Relaxed structures: AgInS2

Films of AgInS2 with (100) faces were cut to different thicknesses. Each has the bulk's composition, and bare surfaces. The in-plane lattice was held at the bulk's, and all atoms relaxed.

AgInS2 (Pna21), relaxed in r2SCAN+D4:
{"group": "Pna2_1", "cell": {"a": 7.017, "b": 8.261, "c": 6.72}, "sites": [["Ag", "4a", 0.0885, 0.1239, 0.0065], ["In", "4a", 0.0771, 0.6257, 0.0018], ["S", "4a", 0.0721, 0.6222, 0.3703], ["S", "4a", 0.0887, 0.1281, 0.3845]]}

The (100) surface of AgInS2 (Pna21), 3.5 Å film, relaxed in HSE06:
8
Lattice="8.3341 0 0 0 6.7505 0 0 0 14.2576" pbc="T T F"
S 1.127 0.98 5.906
In 3.159 0.118 6.798
S 3.084 4.442 6.825
Ag 8.029 6.185 7.049
Ag 0.305 2.81 7.209
S 5.25 1.067 7.432
In 5.175 3.493 7.46
S 7.207 4.355 8.351

The (100) surface of AgInS2 (Pna21), 3.5 Å film, relaxed in PBEsol:
8
Lattice="8.1734 0 0 0 6.675 0 0 0 14.2576" pbc="T T F"
S 1.08 1.01 5.948
In 3.073 0.034 6.833
S 2.919 4.281 6.959
Ag 7.722 6.269 7.069
Ag 0.451 2.932 7.188
S 5.254 0.943 7.298
In 5.101 3.372 7.424
S 7.093 4.348 8.309

The (100) surface of AgInS2 (Pna21), 3.5 Å film, relaxed in r2SCAN:
8
Lattice="8.2988 0 0 0 6.7444 0 0 0 14.2576" pbc="T T F"
S 1.116 0.995 5.908
In 3.138 0.099 6.815
S 3.023 4.41 6.904
Ag 7.982 6.211 7.061
Ag 0.317 2.839 7.197
S 5.276 1.038 7.354
In 5.161 3.471 7.443
S 7.182 4.367 8.35

The (100) surface of AgInS2 (Pna21), 3.5 Å film, relaxed in r2SCAN+D4:
8
Lattice="8.2612 0 0 0 6.7195 0 0 0 14.2576" pbc="T T F"
S 1.108 0.997 5.897
In 3.118 0.087 6.809
S 2.999 4.375 6.912
Ag 7.921 6.212 7.063
Ag 0.34 2.852 7.194
S 5.262 1.015 7.346
In 5.144 3.447 7.448
S 7.153 4.357 8.361

The (100) surface of AgInS2 (Pna21), 7.0 Å film, relaxed in HSE06:
16
Lattice="8.3341 0 0 0 6.7505 0 0 0 17.7565" pbc="T T F"
S 1.062 0.627 6.263
S 5.301 0.969 6.576
Ag 0.842 2.92 7.047
In 3.121 0.12 7.369
In 5.174 3.215 7.399
S 3.048 4.334 7.396
Ag 7.514 0.239 7.86
S 7.275 4.276 7.956
S 3.108 0.901 9.801
Ag 3.347 3.615 9.896
S 7.215 0.959 10.36
In 7.288 3.496 10.387
In 1.007 6.59 10.358
Ag 5.009 6.295 10.71
S 1.134 4.344 11.181
S 5.229 4.003 11.494

The (100) surface of AgInS2 (Pna21), 7.0 Å film, relaxed in PBEsol:
16
Lattice="8.1734 0 0 0 6.675 0 0 0 17.7565" pbc="T T F"
S 1.003 0.613 6.335
S 5.3 0.945 6.618
Ag 0.76 2.836 7.169
S 2.897 4.256 7.324
In 3.112 0.105 7.4
In 5.057 3.161 7.548
Ag 7.393 0.295 7.999
S 7.171 4.304 7.96
S 3.084 0.966 9.797
Ag 3.306 3.633 9.757
In 0.971 6.498 10.208
S 6.984 0.918 10.433
In 7.198 3.442 10.357
Ag 4.847 6.173 10.587
S 1.213 4.283 11.139
S 5.09 3.951 11.421

The (100) surface of AgInS2 (Pna21), 7.0 Å film, relaxed in r2SCAN:
16
Lattice="8.2988 0 0 0 6.7444 0 0 0 17.7565" pbc="T T F"
S 1.05 0.616 6.279
S 5.337 0.964 6.614
Ag 0.761 2.866 7.128
S 2.987 4.316 7.323
In 3.14 0.108 7.365
In 5.134 3.203 7.488
Ag 7.542 0.298 7.961
S 7.245 4.315 7.973
S 3.095 0.942 9.784
Ag 3.393 3.67 9.795
In 0.985 6.575 10.268
S 7.136 0.944 10.434
In 7.289 3.48 10.392
Ag 4.91 6.238 10.628
S 1.187 4.337 11.142
S 5.199 3.988 11.477

The (100) surface of AgInS2 (Pna21), 7.0 Å film, relaxed in r2SCAN+D4:
16
Lattice="8.2612 0 0 0 6.7195 0 0 0 17.7565" pbc="T T F"
S 1.035 0.61 6.276
S 5.321 0.958 6.607
Ag 0.759 2.854 7.139
S 2.969 4.298 7.319
In 3.125 0.109 7.357
In 5.115 3.189 7.493
Ag 7.505 0.299 7.972
S 7.216 4.306 7.986
S 3.086 0.946 9.771
Ag 3.374 3.658 9.785
In 0.985 6.549 10.264
S 7.099 0.939 10.437
In 7.256 3.469 10.4
Ag 4.889 6.214 10.618
S 1.191 4.318 11.15
S 5.165 3.97 11.481

The (100) surface of AgInS2 (Pna21), 10.5 Å film, relaxed in HSE06:
24
Lattice="8.3341 0 0 0 6.7505 0 0 0 21.2555" pbc="T T F"
S 1.119 0.644 6.158
S 5.153 0.902 6.537
Ag 0.744 2.89 7.005
In 5.081 3.159 7.283
In 3.009 0.07 7.499
Ag 7.443 0.211 7.543
S 2.976 4.286 7.497
S 7.162 4.276 7.857
S 3.119 0.791 9.924
Ag 3.134 3.392 9.935
S 7.282 0.969 10.088
In 7.304 3.459 10.229
In 1.03 0.084 11.027
S 1.052 4.345 11.168
Ag 5.2 0.016 11.321
S 5.215 4.167 11.332
S 1.172 0.901 13.399
Ag 0.891 3.586 13.713
S 5.358 0.911 13.758
In 5.325 3.445 13.757
In 3.254 6.534 13.972
Ag 7.59 6.265 14.251
S 3.182 4.278 14.719
S 7.215 4.02 15.098

The (100) surface of AgInS2 (Pna21), 10.5 Å film, relaxed in PBEsol:
24
Lattice="8.1734 0 0 0 6.675 0 0 0 21.2555" pbc="T T F"
S 1.054 0.648 6.221
S 5.092 0.872 6.578
Ag 0.629 2.809 7.143
In 4.944 3.102 7.427
S 2.795 4.209 7.483
In 2.957 0.054 7.555
Ag 7.305 0.254 7.67
S 7.03 4.31 7.877
Ag 3.13 3.355 9.834
S 3.101 0.813 9.969
S 7.048 0.922 10.113
In 7.183 3.423 10.221
In 0.991 0.085 11.034
S 1.126 4.26 11.142
S 5.072 4.151 11.287
Ag 5.044 0.017 11.422
S 1.144 0.973 13.378
Ag 0.869 3.592 13.586
In 5.216 3.391 13.701
S 5.379 0.872 13.772
In 3.229 6.439 13.828
Ag 7.544 6.146 14.112
S 3.081 4.209 14.678
S 7.12 3.986 15.035

The (100) surface of AgInS2 (Pna21), 10.5 Å film, relaxed in r2SCAN+D4:
24
Lattice="8.2612 0 0 0 6.7195 0 0 0 21.2555" pbc="T T F"
S 1.112 0.647 6.171
S 5.167 0.88 6.569
Ag 0.659 2.829 7.113
In 5.026 3.128 7.354
In 3.012 0.054 7.5
S 2.898 4.25 7.453
Ag 7.451 0.253 7.667
S 7.094 4.312 7.891
Ag 3.163 3.375 9.85
S 3.12 0.796 9.925
S 7.158 0.958 10.137
In 7.242 3.454 10.245
In 1.02 0.095 11.01
S 1.103 4.317 11.118
S 5.141 4.156 11.331
Ag 5.098 0.015 11.406
S 1.167 0.952 13.365
Ag 0.811 3.613 13.588
S 5.363 0.89 13.803
In 5.249 3.413 13.755
In 3.235 6.488 13.902
Ag 7.602 6.189 14.142
S 3.094 4.24 14.686
S 7.149 4.007 15.085

The (100) surface of AgInS2 (Pna21), 14.0 Å film, relaxed in HSE06:
32
Lattice="8.3341 0 0 0 6.7505 0 0 0 24.7545" pbc="T T F"
S 1.145 0.627 6.113
S 5.178 0.885 6.563
Ag 0.783 2.876 6.957
In 5.109 3.151 7.275
In 3.011 0.067 7.491
Ag 7.492 0.205 7.536
S 3.002 4.279 7.474
S 7.203 4.259 7.827
S 3.116 0.79 9.911
Ag 3.162 3.38 9.9
S 7.384 0.936 10.081
In 7.379 3.415 10.181
In 1.098 0.052 11.127
Ag 5.234 0.001 11.151
S 1.097 4.31 11.171
S 5.28 4.169 11.254
S 1.113 0.793 13.5
S 5.264 0.935 13.583
Ag 1.067 3.376 13.603
In 5.265 3.427 13.628
In 3.212 0.039 14.574
S 3.217 4.311 14.673
S 7.283 4.165 14.844
Ag 7.329 0.005 14.855
S 3.036 0.884 16.928
Ag 3.325 3.58 17.218
S 7.169 0.904 17.281
In 7.178 3.442 17.264
In 0.942 6.526 17.479
Ag 4.95 6.251 17.797
S 1.011 4.26 18.192
S 5.312 4.002 18.641

The (100) surface of AgInS2 (Pna21), 14.0 Å film, relaxed in PBEsol:
32
Lattice="8.1734 0 0 0 6.675 0 0 0 24.7545" pbc="T T F"
S 1.096 0.646 6.17
S 5.12 0.868 6.638
Ag 0.666 2.803 7.102
In 4.973 3.108 7.458
S 2.818 4.212 7.496
In 2.954 0.061 7.57
Ag 7.365 0.247 7.641
S 7.078 4.304 7.868
Ag 3.154 3.351 9.839
S 3.107 0.817 9.978
S 7.209 0.886 10.1
In 7.286 3.372 10.187
In 1.089 0.035 11.168
S 5.157 4.136 11.218
S 1.177 4.213 11.208
Ag 5.138 6.645 11.188
S 1.07 0.798 13.537
S 5.264 0.876 13.546
Ag 1.051 3.308 13.567
In 5.175 3.372 13.587
In 3.2 0.035 14.568
S 3.123 4.223 14.654
S 7.194 4.154 14.777
Ag 7.241 0.013 14.915
S 2.991 0.967 16.886
Ag 3.278 3.584 17.114
In 7.041 3.399 17.185
S 6.905 0.875 17.259
In 0.886 6.445 17.297
Ag 4.752 6.14 17.652
S 1.033 4.205 18.117
S 5.182 3.984 18.585

The (100) surface of AgInS2 (Pna21), 14.0 Å film, relaxed in r2SCAN:
32
Lattice="8.2988 0 0 0 6.7444 0 0 0 24.7545" pbc="T T F"
S 1.152 0.642 6.107
S 5.194 0.882 6.614
Ag 0.686 2.828 7.035
In 5.065 3.147 7.357
S 2.932 4.269 7.445
In 3.01 0.059 7.504
Ag 7.519 0.245 7.597
S 7.166 4.308 7.849
Ag 3.18 3.383 9.841
S 3.11 0.802 9.928
S 7.334 0.924 10.105
In 7.37 3.413 10.187
In 1.094 0.04 11.141
S 5.248 4.163 11.238
S 1.137 4.286 11.18
Ag 5.193 6.726 11.158
S 1.099 0.791 13.516
S 5.287 0.914 13.575
Ag 1.044 3.353 13.597
In 5.244 3.412 13.614
In 3.22 0.04 14.567
S 3.184 4.296 14.649
S 7.259 4.174 14.827
Ag 7.33 0.01 14.913
S 3.017 0.936 16.905
Ag 3.37 3.617 17.157
S 7.081 0.897 17.31
In 7.159 3.432 17.251
In 0.916 6.519 17.397
Ag 4.835 6.2 17.719
S 1.045 4.254 18.14
S 5.302 4.014 18.648

The (100) surface of AgInS2 (Pna21), 14.0 Å film, relaxed in r2SCAN+D4:
32
Lattice="8.2612 0 0 0 6.7195 0 0 0 24.7545" pbc="T T F"
S 1.138 0.635 6.114
S 5.179 0.874 6.63
Ag 0.686 2.816 7.058
In 5.043 3.132 7.381
In 2.994 0.059 7.511
S 2.909 4.25 7.461
Ag 7.498 0.243 7.64
S 7.136 4.301 7.868
S 3.094 0.804 9.93
Ag 3.172 3.375 9.852
S 7.291 0.92 10.122
In 7.341 3.403 10.198
In 1.089 0.04 11.144
S 5.222 4.151 11.242
S 1.142 4.268 11.19
Ag 5.156 6.698 11.163
S 1.092 0.791 13.512
S 5.272 0.909 13.565
Ag 1.025 3.338 13.592
In 5.22 3.399 13.61
In 3.21 0.043 14.557
S 3.16 4.28 14.632
S 7.225 4.164 14.825
Ag 7.303 0.015 14.903
S 3.006 0.941 16.886
Ag 3.367 3.603 17.115
In 7.124 3.419 17.244
S 7.04 0.89 17.294
In 0.912 6.492 17.374
Ag 4.816 6.176 17.696
S 1.048 4.233 18.124
S 5.268 3.994 18.641
